Relaxed structures: La2Ir4Sn3Ge

One point defect at a time was put into La2Ir4Sn3Ge: Ge-on-Sn antisite (4-fold site); Ir vacancy (site 3 of 3); H interstitial. The perfect cell has 30 atoms. Its lattice was held, and the atoms relaxed.

A neutral Ge-on-Sn antisite (4-fold site) in La2Ir4Sn3Ge (P-4m2), 30-atom cell, relaxed in r2SCAN:
{"group": "C222", "cell": {"a": 6.301, "b": 18.904, "c": 10.691}, "sites": [["Ge", "2c", 0, 0.5, 0.5], ["Ge", "2d", 0, 0, 0.5], ["Ge", "4h", 0, 0.3325, 0.5], ["Ir", "2a", 0, 0, 0], ["Ir", "2b", 0, 0.5, 0], ["Ir", "4g", 0, 0.166, 0], ["Ir", "4g", 0, 0.3345, 0], ["Ir", "4k", 0.25, 0.25, 0.3775], ["Ir", "8l", 0.2374, 0.4206, 0.6179], ["La", "4k", 0.25, 0.25, 0.742], ["La", "8l", 0.2441, 0.4177, 0.2622], ["Sn", "4h", 0, 0.1644, 0.5], ["Sn", "4k", 0.25, 0.25, 0.1321], ["Sn", "8l", 0.2483, 0.0829, 0.8651]]}

A neutral Ge-on-Sn antisite (4-fold site) in La2Ir4Sn3Ge (P-4m2), 30-atom cell, relaxed in PBEsol:
{"group": "C222", "cell": {"a": 6.247, "b": 18.741, "c": 10.664}, "sites": [["Ge", "2c", 0, 0.5, 0.5], ["Ge", "2d", 0, 0, 0.5], ["Ge", "4h", 0, 0.3326, 0.5], ["Ir", "2a", 0, 0, 0], ["Ir", "2b", 0, 0.5, 0], ["Ir", "4g", 0, 0.1659, 0], ["Ir", "4g", 0, 0.3346, 0], ["Ir", "4k", 0.25, 0.25, 0.3771], ["Ir", "8l", 0.2372, 0.4207, 0.6185], ["La", "4k", 0.25, 0.25, 0.7424], ["La", "8l", 0.2445, 0.4176, 0.2617], ["Sn", "4h", 0, 0.1643, 0.5], ["Sn", "4k", 0.25, 0.25, 0.133], ["Sn", "8l", 0.2482, 0.0829, 0.864]]}

A neutral Ir vacancy (site 3 of 3) in La2Ir4Sn3Ge (P-4m2), 30-atom cell, relaxed in r2SCAN:
29
Lattice="4.4558 4.4558 0 -4.4558 8.9116 0 0 0 10.6912" pbc="T T T"
Ir 2.256 6.749 -0.001
Ir 0 8.912 0.032
Ir -2.256 11.074 -0.001
Sn 2.228 4.456 1.347
Sn -2.213 4.516 1.475
Sn -2.243 8.851 1.475
La 0 2.228 2.65
La 0.089 6.75 2.764
La -0.089 11.073 2.764
Ir 2.228 4.456 3.991
Ir 2.238 8.808 4.109
Ir -2.238 9.016 4.109
Ge 0.035 4.583 5.205
Ge -0.035 13.24 5.205
Sn -2.228 6.684 5.319
Ge 0 8.912 5.383
Sn 1.925 2.286 5.535
Sn 2.531 6.625 5.535
Ir 0.081 6.628 6.617
Ir -0.081 11.196 6.617
La -2.262 4.526 7.921
La -2.193 8.841 7.921
La 2.228 4.456 8.068
Sn 0 2.228 9.187
Sn 0.02 6.697 9.263
Sn -0.02 11.126 9.263
Ir -0.041 4.435 10.646
Ir -4.415 8.932 10.646
Ir -2.228 6.684 10.658

A neutral Ir vacancy (site 3 of 3) in La2Ir4Sn3Ge (P-4m2), 30-atom cell, relaxed in PBEsol:
29
Lattice="4.4174 4.4174 0 -4.4174 8.8347 0 0 0 10.6638" pbc="T T T"
Ir 0 8.835 0.035
Sn 2.209 4.417 1.333
Sn -2.187 4.481 1.486
Sn -2.23 8.771 1.486
La 0 2.209 2.66
La 0.106 6.682 2.746
La -0.106 10.988 2.746
Ir 2.209 4.417 3.973
Ir 2.21 8.711 4.102
Ir -2.21 8.958 4.102
Ge 0.033 4.541 5.207
Ge -0.033 13.129 5.207
Sn -2.209 6.626 5.296
Ge 0 8.835 5.373
Sn 1.871 2.271 5.564
Sn 2.547 6.563 5.564
Ir 0.086 6.582 6.61
Ir -0.086 11.088 6.61
La -2.156 8.738 7.919
La 2.156 8.932 7.919
La 2.209 4.417 8.066
Sn 0 2.209 9.023
Sn 0.045 6.621 9.25
Sn -0.045 11.048 9.25
Ir 0.046 0.072 10.597
Ir 2.126 2.135 10.645
Ir -0.046 4.345 10.597
Ir -2.209 6.626 10.623
Ir 2.291 6.7 10.645

A neutral H interstitial in La2Ir4Sn3Ge (P-4m2), 30-atom cell, relaxed in r2SCAN:
31
Lattice="4.4558 4.4558 0 -4.4558 8.9116 0 0 0 10.6912" pbc="T T T"
Ir 0.078 4.403 0.026
Ir -2.202 6.681 0.047
Ir 2.358 6.657 0.023
Ir 0.061 8.96 0.048
Sn -2.148 4.432 1.435
Sn 2.309 4.412 1.429
Sn -2.174 8.913 1.453
La 0.072 6.678 2.74
La 0.053 2.182 2.772
La 0.091 11.109 2.796
Ir -2.193 4.43 4.042
Ir 2.33 4.461 4.031
Ir -2.143 8.866 4.055
Ge 0.073 4.399 5.191
Sn -2.136 11.122 5.332
Sn -2.137 6.646 5.387
Sn 2.263 6.668 5.388
Ge -4.368 8.896 5.354
Ge 0.06 8.863 5.405
Ir 0.083 2.239 6.616
Ir 0.073 11.129 6.676
Ir 0.062 6.561 6.776
H 0.059 5.079 7.423
La -2.142 8.898 7.936
La 2.366 4.433 7.96
La 2.216 8.879 7.988
Sn 0.091 2.224 9.225
Sn 0.061 11.152 9.276
Sn 0.065 6.693 9.415
Ir -4.379 8.924 10.688
Ir -2.169 11.116 10.687

A neutral H interstitial in La2Ir4Sn3Ge (P-4m2), 30-atom cell, relaxed in PBEsol:
31
Lattice="4.4174 4.4174 0 -4.4174 8.8347 0 0 0 10.6638" pbc="T T T"
Ir 0.079 4.356 0.027
Ir 2.345 6.597 0.021
Ir 0.056 8.879 0.045
Ir -2.183 6.629 0.05
Sn -2.131 4.394 1.437
Sn 2.291 4.373 1.436
Sn -2.155 8.841 1.466
La 0.071 6.621 2.722
La 0.049 2.168 2.769
La 0.096 11.016 2.782
Ir -2.195 4.389 4.022
Ir 2.327 4.437 4.016
Ir -2.119 8.79 4.045
Ge 0.07 4.372 5.163
Sn -2.108 11.035 5.31
Sn -2.122 6.585 5.372
Sn 2.24 6.617 5.387
Ge -4.323 8.827 5.351
Ge 0.056 8.782 5.409
Ir 0.091 2.239 6.595
Ir 0.073 11.037 6.672
Ir 0.053 6.489 6.766
H 0.055 4.969 7.375
La 2.349 4.397 7.946
La -2.119 8.822 7.92
La 2.186 8.808 7.982
Sn 0.089 2.207 9.179
Sn 0.057 11.062 9.251
Sn 0.067 6.625 9.379
Ir -4.339 8.858 10.663
Ir -2.159 11.018 10.659
